Computed properties of Rb2InAlSe4 (I-42m)

Rb2InAlSe4 was derived from Tl2InGaSe4 (I-42m; itself made from TlInTe2 by substitution) by replacing Tl by Rb, then replacing Ga by Al.

Method
PBEsol: plane-wave DFT (VASP), gave the structure
HSE06@PBE: hybrid DFT (GPAW), at the PBEsol geometry
PET-OMat-S: machine-learned potential, relaxed for itself
LDA: plane-wave DFT (GPAW), relaxed for itself

Computing times, on virtual CPUs of a shared server
Method | k-points | One run
PBEsol (VASP) | 5×5×5 | not given
LDA (GPAW) | 5×5×5 | 1.9 min on 2 CPUs
HSE06@PBE (GPAW) | 3×3×3 | 1.7 min on 2 CPUs
PET-OMat-S | n/a | under 1 s on 1 CPU
One run is the wall time to compute the 8-atom cell from scratch, at fixed geometry with those k-points, plus any analysis of its bands, orbitals and charges, which differs between methods.

Structure
data_Rb2InAlSe4
_symmetry_space_group_name_H-M 'I-42m'
_symmetry_Int_Tables_number 121
_cell_length_a 8.233
_cell_length_b 8.233
_cell_length_c 6.74
_cell_angle_alpha 90
_cell_angle_beta 90
_cell_angle_gamma 90
loop_
_atom_site_label
_atom_site_fract_x
_atom_site_fract_y
_atom_site_fract_z
Al1 0 0 0.5
Se1 0.3388 0.3388 0.2305
In1 0 0 0
Rb1 0 0.5 0

Al has 4 Se at 2.44 Å; In has 4 Se at 2.61 Å.

Properties
Property | Method and value
Band gap (eV) | PBEsol gives 2.10, HSE06@PBE gives 3.07, LDA gives 2.12
Formation energy (eV/atom) | PBEsol gives −0.986, PET-OMat-S gives −1.002, LDA gives −1.019
Volume per atom (Å³) | PBEsol gives 28.55, PET-OMat-S gives 31.04, LDA gives 27.00
Mean static permittivity | PBEsol gives 8.6
Bulk modulus (GPa) | PBEsol gives 23, PET-OMat-S gives 20
Harmonic-mean electron mass (m_e) | PBEsol gives 0.237, LDA gives 0.228

In PBEsol the gap is direct; the valence edge is mainly Se p; the conduction edge is mainly Se p, Se s and In s.

Stability
At 0 K, PBEsol finds no imaginary vibration at the zone centre.